Relaxed structures: WMo3S8

Shear strain was applied to WMo3S8 between [1-100] and [0001]. The strain is the decrease of the right angle between them, in hundredths of a radian. Only the atoms relaxed in the strained cells.

WMo3S8 (P-6m2), relaxed in vdW-DF3-opt1 (Quantum ESPRESSO):
{"group": "P-6m2", "cell": {"a": 3.161, "c": 24.621}, "sites": [["Mo", "1a", 0, 0, 0], ["Mo", "2h", "1/3", "2/3", 0.2496], ["S", "2g", 0, 0, 0.186], ["S", "2g", 0, 0, 0.3133], ["S", "2h", "1/3", "2/3", 0.0637], ["S", "2h", "1/3", "2/3", 0.436], ["W", "1b", 0, 0, 0.5]]}

WMo3S8 (P-6m2), relaxed in HSE06+D3(BJ) (our DFT code):
{"group": "P-6m2", "cell": {"a": 3.114, "c": 23.819}, "sites": [["Mo", "1a", 0, 0, 0], ["Mo", "2h", "1/3", "2/3", 0.2498], ["S", "2g", 0, 0, 0.1847], ["S", "2g", 0, 0, 0.3149], ["S", "2h", "1/3", "2/3", 0.0651], ["S", "2h", "1/3", "2/3", 0.4344], ["W", "1b", 0, 0, 0.5]]}

WMo3S8 (P-6m2), relaxed in LDA (SIESTA):
{"group": "P-6m2", "cell": {"a": 3.13, "c": 23.961}, "sites": [["Mo", "1a", 0, 0, 0], ["Mo", "2h", "1/3", "2/3", 0.2499], ["S", "2g", 0, 0, 0.1847], ["S", "2g", 0, 0, 0.3152], ["S", "2h", "1/3", "2/3", 0.0653], ["S", "2h", "1/3", "2/3", 0.4344], ["W", "1b", 0, 0, 0.5]]}

WMo3S8 (P-6m2), +1.12% shear strain between [1-100] and [0001], relaxed in r2SCAN+D3(BJ) (our DFT code):
{"group": "Cm", "cell": {"a": 5.488, "b": 3.168, "c": 24.725, "beta": 90.64}, "sites": [["Mo", "2a", 0.167, 0.5, 0.7473], ["Mo", "2a", 0.1671, 0.5, 0.248], ["Mo", "2a", 0.4996, 0.5, 0.4977], ["S", "2a", 0.0034, 0, 0.8102], ["S", "2a", 0.0034, 0, 0.3108], ["S", "2a", 0.1632, 0.5, 0.9346], ["S", "2a", 0.1633, 0.5, 0.4348], ["S", "2a", 0.1693, 0.5, 0.0608], ["S", "2a", 0.1693, 0.5, 0.5605], ["S", "2a", 0.4973, 0.5, 0.6845], ["S", "2a", 0.4974, 0.5, 0.1851], ["W", "2a", 0.4996, 0.5, 0.9977]]}

WMo3S8 (P-6m2), +1.12% shear strain between [1-100] and [0001], relaxed in rVV10 (our DFT code):
{"group": "Cm", "cell": {"a": 5.568, "b": 3.215, "c": 24.877, "beta": 90.64}, "sites": [["Mo", "2a", 0.167, 0.5, 0.7474], ["Mo", "2a", 0.1671, 0.5, 0.248], ["Mo", "2a", 0.4996, 0.5, 0.4977], ["S", "2a", 0.0034, 0, 0.8107], ["S", "2a", 0.0035, 0, 0.3113], ["S", "2a", 0.1631, 0.5, 0.934], ["S", "2a", 0.1633, 0.5, 0.4343], ["S", "2a", 0.1693, 0.5, 0.0614], ["S", "2a", 0.1693, 0.5, 0.5611], ["S", "2a", 0.4973, 0.5, 0.684], ["S", "2a", 0.4974, 0.5, 0.1846], ["W", "2a", 0.4995, 0.5, 0.9977]]}

WMo3S8 (P-6m2), +1.12% shear strain between [1-100] and [0001], relaxed in HSE06+D3(BJ) (our DFT code):
{"group": "Cm", "cell": {"a": 5.393, "b": 3.114, "c": 23.814, "beta": 90.64}, "sites": [["Mo", "2a", 0.1669, 0.5, 0.7476], ["Mo", "2a", 0.1672, 0.5, 0.248], ["Mo", "2a", 0.4996, 0.5, 0.4975], ["S", "2a", 0.0032, 0, 0.8127], ["S", "2a", 0.0036, 0, 0.3131], ["S", "2a", 0.1632, 0.5, 0.9319], ["S", "2a", 0.1633, 0.5, 0.4325], ["S", "2a", 0.1693, 0.5, 0.5626], ["S", "2a", 0.1693, 0.5, 0.0632], ["S", "2a", 0.4972, 0.5, 0.6826], ["S", "2a", 0.4976, 0.5, 0.1829], ["W", "2a", 0.4996, 0.5, 0.9975]]}

WMo3S8 (P-6m2), +2.25% shear strain between [1-100] and [0001], relaxed in r2SCAN+D3(BJ) (our DFT code):
{"group": "Cm", "cell": {"a": 5.488, "b": 3.168, "c": 24.726, "beta": 91.29}, "sites": [["Mo", "2a", 0.1682, 0.5, 0.7473], ["Mo", "2a", 0.1684, 0.5, 0.248], ["Mo", "2a", 0.4984, 0.5, 0.4977], ["S", "2a", 0.0076, 0, 0.8102], ["S", "2a", 0.0078, 0, 0.3108], ["S", "2a", 0.1589, 0.5, 0.9346], ["S", "2a", 0.159, 0.5, 0.4349], ["S", "2a", 0.1712, 0.5, 0.5606], ["S", "2a", 0.1712, 0.5, 0.0608], ["S", "2a", 0.4954, 0.5, 0.6845], ["S", "2a", 0.4956, 0.5, 0.1851], ["W", "2a", 0.4984, 0.5, 0.9977]]}

WMo3S8 (P-6m2), +2.25% shear strain between [1-100] and [0001], relaxed in rVV10 (our DFT code):
{"group": "Cm", "cell": {"a": 5.568, "b": 3.215, "c": 24.878, "beta": 91.29}, "sites": [["Mo", "2a", 0.1683, 0.5, 0.7473], ["Mo", "2a", 0.1685, 0.5, 0.2479], ["Mo", "2a", 0.4984, 0.5, 0.4977], ["S", "2a", 0.0077, 0, 0.8107], ["S", "2a", 0.0079, 0, 0.3113], ["S", "2a", 0.1587, 0.5, 0.934], ["S", "2a", 0.1589, 0.5, 0.4343], ["S", "2a", 0.1711, 0.5, 0.0614], ["S", "2a", 0.1711, 0.5, 0.5611], ["S", "2a", 0.4955, 0.5, 0.684], ["S", "2a", 0.4957, 0.5, 0.1846], ["W", "2a", 0.4983, 0.5, 0.9977]]}

WMo3S8 (P-6m2), +2.25% shear strain between [1-100] and [0001], relaxed in HSE06+D3(BJ) (our DFT code):
{"group": "Cm", "cell": {"a": 5.394, "b": 3.114, "c": 23.816, "beta": 91.29}, "sites": [["Mo", "2a", 0.1679, 0.5, 0.7476], ["Mo", "2a", 0.1686, 0.5, 0.248], ["Mo", "2a", 0.4984, 0.5, 0.4975], ["S", "2a", 0.0073, 0, 0.8127], ["S", "2a", 0.008, 0, 0.313], ["S", "2a", 0.159, 0.5, 0.9319], ["S", "2a", 0.159, 0.5, 0.4325], ["S", "2a", 0.1711, 0.5, 0.5626], ["S", "2a", 0.1712, 0.5, 0.0632], ["S", "2a", 0.4952, 0.5, 0.6826], ["S", "2a", 0.4959, 0.5, 0.1829], ["W", "2a", 0.4984, 0.5, 0.9975]]}

WMo3S8 (P-6m2), +3.38% shear strain between [1-100] and [0001], relaxed in r2SCAN+D3(BJ) (our DFT code):
{"group": "Cm", "cell": {"a": 5.489, "b": 3.168, "c": 24.728, "beta": 91.94}, "sites": [["Mo", "2a", 0.1703, 0.5, 0.7473], ["Mo", "2a", 0.1707, 0.5, 0.2479], ["Mo", "2a", 0.4961, 0.5, 0.4978], ["S", "2a", 0.0128, 0, 0.8101], ["S", "2a", 0.0132, 0, 0.3108], ["S", "2a", 0.1536, 0.5, 0.4349], ["S", "2a", 0.1536, 0.5, 0.9346], ["S", "2a", 0.1719, 0.5, 0.5606], ["S", "2a", 0.1721, 0.5, 0.0609], ["S", "2a", 0.4945, 0.5, 0.6844], ["S", "2a", 0.4949, 0.5, 0.1851], ["W", "2a", 0.4962, 0.5, 0.9978]]}

WMo3S8 (P-6m2), +3.38% shear strain between [1-100] and [0001], relaxed in rVV10 (our DFT code):
{"group": "Cm", "cell": {"a": 5.569, "b": 3.215, "c": 24.88, "beta": 91.94}, "sites": [["Mo", "2a", 0.1705, 0.5, 0.7473], ["Mo", "2a", 0.1709, 0.5, 0.2479], ["Mo", "2a", 0.496, 0.5, 0.4977], ["S", "2a", 0.0131, 0, 0.8107], ["S", "2a", 0.0134, 0, 0.3113], ["S", "2a", 0.1534, 0.5, 0.934], ["S", "2a", 0.1534, 0.5, 0.4344], ["S", "2a", 0.1718, 0.5, 0.5611], ["S", "2a", 0.1719, 0.5, 0.0615], ["S", "2a", 0.4947, 0.5, 0.6839], ["S", "2a", 0.495, 0.5, 0.1845], ["W", "2a", 0.496, 0.5, 0.9977]]}

WMo3S8 (P-6m2), +3.38% shear strain between [1-100] and [0001], relaxed in vdW-DF3-opt1 (Quantum ESPRESSO):
{"group": "Cm", "cell": {"a": 5.476, "b": 3.161, "c": 24.62, "beta": 91.94}, "sites": [["Mo", "2a", 0.1702, 0.5, 0.7472], ["Mo", "2a", 0.1706, 0.5, 0.248], ["Mo", "2a", 0.4961, 0.5, 0.4977], ["S", "2a", 0.0128, 0, 0.8109], ["S", "2a", 0.0132, 0, 0.3117], ["S", "2a", 0.1536, 0.5, 0.4341], ["S", "2a", 0.1536, 0.5, 0.9337], ["S", "2a", 0.172, 0.5, 0.5614], ["S", "2a", 0.1723, 0.5, 0.0618], ["S", "2a", 0.4943, 0.5, 0.6835], ["S", "2a", 0.4947, 0.5, 0.1843], ["W", "2a", 0.4963, 0.5, 0.9978]]}

WMo3S8 (P-6m2), +3.38% shear strain between [1-100] and [0001], relaxed in HSE06+D3(BJ) (our DFT code):
{"group": "Cm", "cell": {"a": 5.394, "b": 3.114, "c": 23.817, "beta": 91.94}, "sites": [["Mo", "2a", 0.1695, 0.5, 0.7472], ["Mo", "2a", 0.1706, 0.5, 0.2475], ["Mo", "2a", 0.4965, 0.5, 0.498], ["S", "2a", 0.0119, 0, 0.8123], ["S", "2a", 0.0131, 0, 0.3126], ["S", "2a", 0.154, 0.5, 0.4329], ["S", "2a", 0.1542, 0.5, 0.9323], ["S", "2a", 0.1722, 0.5, 0.563], ["S", "2a", 0.1727, 0.5, 0.0636], ["S", "2a", 0.4937, 0.5, 0.6821], ["S", "2a", 0.4949, 0.5, 0.1825], ["W", "2a", 0.4968, 0.5, 0.998]]}

WMo3S8 (P-6m2), +3.38% shear strain between [1-100] and [0001], relaxed in LDA (SIESTA):
{"group": "Cm", "cell": {"a": 5.422, "b": 3.13, "c": 23.967, "beta": 91.94}, "sites": [["Mo", "2a", 0.1698, 0.5, 0.7475], ["Mo", "2a", 0.1711, 0.5, 0.2475], ["Mo", "2a", 0.4962, 0.5, 0.4978], ["S", "2a", 0.0124, 0, 0.8128], ["S", "2a", 0.0137, 0, 0.3128], ["S", "2a", 0.1536, 0.5, 0.9323], ["S", "2a", 0.1536, 0.5, 0.4326], ["S", "2a", 0.172, 0.5, 0.5631], ["S", "2a", 0.1721, 0.5, 0.0634], ["S", "2a", 0.494, 0.5, 0.6822], ["S", "2a", 0.4953, 0.5, 0.1823], ["W", "2a", 0.4962, 0.5, 0.9978]]}
